Relaxed structures: TiGe2O6

Films of TiGe2O6 with (001) faces were cut to different thicknesses. Each has the bulk's composition, and bare surfaces. Indices refer to the conventional cell of the ordered crystal (C2). The in-plane lattice was held at the bulk's, and all atoms relaxed.

The (001) surface of TiGe2O6 (C2), 11.7 Å film, relaxed in PBE (VASP):
18
Lattice="5.1067 0 0 -2.5533 4.8321 0 0 0 23.6426" pbc="T T F"
O -0.258 2.684 7.367
O 2.032 4.569 7.536
O 1.987 0.945 7.651
Ge 0.307 1.182 8.093
Ti 0.329 4.256 8.08
O 0.102 1.176 9.866
O 0.214 4.012 9.882
Ge -0.214 2.606 10.859
O 3.161 2.662 11.227
O 0.608 2.537 12.415
Ge 2.339 2.593 12.784
O 2.767 1.187 13.761
O 2.655 4.023 13.777
Ge 2.86 4.017 15.55
Ti 2.882 0.943 15.562
O -0.567 4.253 15.992
O 4.586 0.629 16.107
O 2.295 2.515 16.276
